Relaxed structures: GeSb2Te4

Sheets with different numbers of (0001) layers were taken from layered GeSb2Te4, stacked as in the bulk. Each sheet stands free in vacuum, and its atoms and in-plane lattice relaxed.

GeSb2Te4 (R3m), relaxed in rev-vdW-DF2 (Quantum ESPRESSO):
{"group": "R3m", "cell": {"a": 4.275, "c": 41.361}, "sites": [["Ge", "3a", 0, 0, 0.5702], ["Sb", "3a", 0, 0, 0.4276], ["Sb", "3a", 0, 0, 0.9972], ["Te", "3a", 0, 0, 0.1356], ["Te", "3a", 0, 0, 0.2884], ["Te", "3a", 0, 0, 0.7114], ["Te", "3a", 0, 0, 0.8696]]}

A sheet of GeSb2Te4 (R3m), 2 layers, relaxed in rev-vdW-DF2 (Quantum ESPRESSO):
14
Lattice="4.2471 0 0 -2.1235 3.6781 0 0 0 37.7812" pbc="T T F"
Te 0 0 6.34
Ge 2.124 1.226 7.735
Te 0 2.452 9.924
Sb 0 0 11.664
Te 2.124 1.226 13.688
Sb 0 2.452 15.711
Te 0 0 17.447
Te 2.124 1.226 20.338
Ge 0 2.452 21.752
Te 0 0 23.917
Sb 2.124 1.226 25.669
Te 0 2.452 27.668
Sb 0 0 29.704
Te 2.124 1.226 31.417
